Relaxed structures: NiSe6Br2

In NiSe6Br2, a fraction x of the Br atoms was replaced by I. Every composition used one cell of 9 atoms with 2 of these sites, and the atoms and the lattice relaxed.

NiSe6Br2 (P-1), relaxed in LDA (VASP):
{"group": "P-1", "cell": {"a": 4.128, "b": 7.342, "c": 7.742, "alpha": 66.53, "beta": 88.31, "gamma": 78.92}, "sites": [["Br", "2i", 0.4047, 0.8291, 0.8812], ["Ni", "1a", 0, 0, 0], ["Se", "2i", 0.0795, 0.5255, 0.7673], ["Se", "2i", 0.1448, 0.735, 0.2798], ["Se", "2i", 0.2105, 0.1996, 0.4917]]}

NiSe6Br2 (P-1), relaxed in vdW-DF (SIESTA):
{"group": "P-1", "cell": {"a": 4.557, "b": 7.693, "c": 8.18, "alpha": 67.02, "beta": 88.47, "gamma": 79.03}, "sites": [["Br", "2i", 0.3816, 0.8335, 0.8827], ["Ni", "1a", 0, 0, 0], ["Se", "2i", 0.0629, 0.5276, 0.7625], ["Se", "2i", 0.1507, 0.7413, 0.2749], ["Se", "2i", 0.1872, 0.2056, 0.4931]]}

NiSe6IBr (P1), relaxed in rVV10 (our DFT code):
9
Lattice="4.426 0.0311 -0.0633 1.3008 7.5129 0.0247 0.4149 3.2504 7.4782" pbc="T T T"
Ni 4.387 0.048 -0.05
Br 2.947 1.712 0.856
Se 4.816 4.381 1.768
Se 1.701 6.47 2.067
Se 1.304 3.17 3.675
Se 4.826 7.639 3.755
Se 4.412 4.328 5.373
Se 1.315 6.412 5.667
I 3.285 9.049 6.584

NiSe6IBr (P1), relaxed in LDA (VASP):
9
Lattice="4.1536 0.0343 -0.0911 1.2291 7.2763 0.0055 0.3389 3.1386 7.2011" pbc="T T T"
Br 2.723 1.683 0.791
Se 4.455 4.21 1.638
Se 1.553 6.247 1.983
Se 1.274 3.029 3.535
Se 4.448 7.422 3.599
Se 4.124 4.204 5.114
Se 1.288 6.229 5.479
I 3.135 8.802 6.333
Ni 5.608 10.421 7.105

NiSe6IBr (P1), relaxed in vdW-DF (SIESTA):
9
Lattice="4.6063 0.0222 -0.0842 1.3358 7.6432 0.0289 0.3934 3.3153 7.6619" pbc="T T T"
Ni 4.581 0.041 -0.065
Br 3.124 1.684 0.844
Se 5.017 4.45 1.807
Se 1.767 6.613 2.106
Se 1.301 3.248 3.775
Se 5.005 7.762 3.818
Se 4.538 4.378 5.513
Se 1.297 6.55 5.793
I 3.317 9.218 6.75

NiSe6I2 (P-1), relaxed in rVV10 (our DFT code):
{"group": "P-1", "cell": {"a": 4.454, "b": 7.709, "c": 8.299, "alpha": 65.51, "beta": 87.56, "gamma": 80.4}, "sites": [["I", "2i", 0.4205, 0.8189, 0.8802], ["Ni", "1a", 0, 0, 0], ["Se", "2i", 0.0784, 0.5252, 0.7522], ["Se", "2i", 0.1413, 0.7432, 0.2735], ["Se", "2i", 0.184, 0.2097, 0.4944]]}

NiSe6I2 (P-1), relaxed in LDA (VASP):
{"group": "P-1", "cell": {"a": 4.188, "b": 7.443, "c": 7.992, "alpha": 65.73, "beta": 88.34, "gamma": 80.42}, "sites": [["I", "2i", 0.436, 0.8179, 0.8833], ["Ni", "1a", 0, 0, 0], ["Se", "2i", 0.0935, 0.5275, 0.7565], ["Se", "2i", 0.1362, 0.7402, 0.2766], ["Se", "2i", 0.2015, 0.2044, 0.4939]]}
